Relaxed structures: LaScO3

In LaScO3, every Sc atom was replaced by Al, Y, In or Lu. Each began in the structure of LaScO3, and the atoms and the lattice relaxed within its symmetry.

LaScO3 (P3m1), unstable to distortion according to a learned potential, relaxed in LDA (VASP):
{"group": "P3m1", "cell": {"a": 3.656, "c": 5.685}, "sites": [["La", "1b", "1/3", "2/3", 0.7863], ["O", "1a", 0, 0, 0.62], ["O", "1b", "1/3", "2/3", 0.3143], ["O", "1c", "2/3", "1/3", 0.0058], ["Sc", "1a", 0, 0, 0.2736]]}

LaAlO3 (P3m1), unstable to distortion according to a learned potential, relaxed in LDA (VASP):
{"group": "P3m1", "cell": {"a": 3.51, "c": 5.908}, "sites": [["Al", "1a", 0, 0, 0.302], ["La", "1b", "1/3", "2/3", 0.8078], ["O", "1a", 0, 0, 0.601], ["O", "1b", "1/3", "2/3", 0.2891], ["O", "1c", "2/3", "1/3", 0.0002]]}

LaYO3 (P3m1), relaxed in LDA (VASP):
{"group": "P3m1", "cell": {"a": 3.757, "c": 5.83}, "sites": [["La", "1b", "1/3", "2/3", 0.7689], ["O", "1a", 0, 0, 0.6336], ["O", "1b", "1/3", "2/3", 0.3353], ["O", "1c", "2/3", "1/3", 0.0033], ["Y", "1a", 0, 0, 0.2588]]}

LaInO3 (P3m1), unstable to distortion according to a learned potential, relaxed in LDA (VASP):
{"group": "P3m1", "cell": {"a": 3.713, "c": 5.798}, "sites": [["In", "1a", 0, 0, 0.268], ["La", "1b", "1/3", "2/3", 0.7926], ["O", "1a", 0, 0, 0.6343], ["O", "1b", "1/3", "2/3", 0.3062], ["O", "1c", "2/3", "1/3", 0.9989]]}

LaLuO3 (P3m1), relaxed in LDA (VASP):
{"group": "P3m1", "cell": {"a": 3.705, "c": 5.771}, "sites": [["La", "1b", "1/3", "2/3", 0.7753], ["Lu", "1a", 0, 0, 0.2638], ["O", "1a", 0, 0, 0.6274], ["O", "1b", "1/3", "2/3", 0.3268], ["O", "1c", "2/3", "1/3", 0.0066]]}

LaLuO3 (P3m1), held on the lattice of LaScO3, relaxed in LDA (VASP):
{"group": "P3m1", "cell": {"a": 3.656, "c": 5.685}, "sites": [["La", "1b", "1/3", "2/3", 0.7753], ["Lu", "1a", 0, 0, 0.2599], ["O", "1a", 0, 0, 0.6271], ["O", "1b", "1/3", "2/3", 0.3276], ["O", "1c", "2/3", "1/3", 0.0101]]}
